Relaxed structures: InGa3SeS3

A uniaxial stress strained InGa3SeS3 along [0001]. Positive strain is tensile. Indices refer to the conventional cell of the ordered crystal (P3m1). The atoms and the rest of the lattice relaxed, so that the only stress is the imposed one.

InGa3SeS3 (P3m1), -1% uniaxial strain along [0001], relaxed in PBE+D3(BJ):
{"group": "P3m1", "cell": {"a": 3.707, "c": 15.627}, "sites": [["Ga", "1b", "1/3", "2/3", 0.6704], ["Ga", "1b", "1/3", "2/3", 0.8271], ["Ga", "1c", "2/3", "1/3", 0.1661], ["In", "1c", "2/3", "1/3", 0.3334], ["S", "1b", "1/3", "2/3", 0.4156], ["S", "1c", "2/3", "1/3", 0.6051], ["S", "1c", "2/3", "1/3", 0.8933], ["Se", "1b", "1/3", "2/3", 0.0891]]}

InGa3SeS3 (P3m1), -2% uniaxial strain along [0001], relaxed in PBE+D3(BJ):
{"group": "P3m1", "cell": {"a": 3.711, "c": 15.47}, "sites": [["Ga", "1b", "1/3", "2/3", 0.6697], ["Ga", "1b", "1/3", "2/3", 0.8277], ["Ga", "1c", "2/3", "1/3", 0.1654], ["In", "1c", "2/3", "1/3", 0.3341], ["S", "1b", "1/3", "2/3", 0.4168], ["S", "1c", "2/3", "1/3", 0.6041], ["S", "1c", "2/3", "1/3", 0.8942], ["Se", "1b", "1/3", "2/3", 0.088]]}

InGa3SeS3 (P3m1), -3% uniaxial strain along [0001], relaxed in PBE+D3(BJ):
{"group": "P3m1", "cell": {"a": 3.716, "c": 15.312}, "sites": [["Ga", "1b", "1/3", "2/3", 0.669], ["Ga", "1b", "1/3", "2/3", 0.8283], ["Ga", "1c", "2/3", "1/3", 0.1648], ["In", "1c", "2/3", "1/3", 0.3348], ["S", "1b", "1/3", "2/3", 0.4179], ["S", "1c", "2/3", "1/3", 0.6032], ["S", "1c", "2/3", "1/3", 0.8951], ["Se", "1b", "1/3", "2/3", 0.0869]]}

InGa3SeS3 (P3m1), -3% uniaxial strain along [0001], other dimensions held, relaxed in PBE+D3(BJ):
{"group": "P3m1", "cell": {"a": 3.704, "c": 15.312}, "sites": [["Ga", "1b", "1/3", "2/3", 0.6691], ["Ga", "1b", "1/3", "2/3", 0.8283], ["Ga", "1c", "2/3", "1/3", 0.1648], ["In", "1c", "2/3", "1/3", 0.3347], ["S", "1b", "1/3", "2/3", 0.4182], ["S", "1c", "2/3", "1/3", 0.6029], ["S", "1c", "2/3", "1/3", 0.8954], ["Se", "1b", "1/3", "2/3", 0.0866]]}
